Relaxed structures: In2S3

Biaxial strain was applied to In2S3 in the (11-20) plane. Positive strain is tensile. The atoms and the rest of the lattice relaxed, so that the only stress is the imposed one.

In2S3 (R-3c), -1.5% biaxial strain in the (11-20) plane, relaxed in PBEsol (GPAW):
{"group": "C2/c", "cell": {"a": 11.201, "b": 6.666, "c": 6.874, "beta": 122.9}, "sites": [["In", "8f", 0.1046, 0.2483, 0.0687], ["S", "4e", 0, 0.4543, 0.25], ["S", "8f", 0.1489, 0.1007, 0.7506]]}

In2S3 (R-3c), +1.5% biaxial strain in the (11-20) plane, relaxed in PBEsol (GPAW):
{"group": "C2/c", "cell": {"a": 11.542, "b": 6.467, "c": 7.084, "beta": 122.9}, "sites": [["In", "8f", 0.1062, 0.2517, 0.0636], ["S", "4e", 0, 0.4512, 0.25], ["S", "8f", 0.1484, 0.1019, 0.7494]]}

In2S3 (R-3c), +3% biaxial strain in the (11-20) plane, relaxed in PBEsol (GPAW):
{"group": "C2/c", "cell": {"a": 11.713, "b": 6.372, "c": 7.188, "beta": 122.9}, "sites": [["In", "8f", 0.1072, 0.2535, 0.0612], ["S", "4e", 0, 0.4497, 0.25], ["S", "8f", 0.1484, 0.1022, 0.7488]]}

In2S3 (R-3c), +3% biaxial strain in the (11-20) plane, other dimensions held, relaxed in PBEsol (GPAW):
{"group": "C2/c", "cell": {"a": 11.713, "b": 6.566, "c": 7.188, "beta": 122.9}, "sites": [["In", "8f", 0.1056, 0.2515, 0.0619], ["S", "4e", 0, 0.4524, 0.25], ["S", "8f", 0.1485, 0.1014, 0.7494]]}
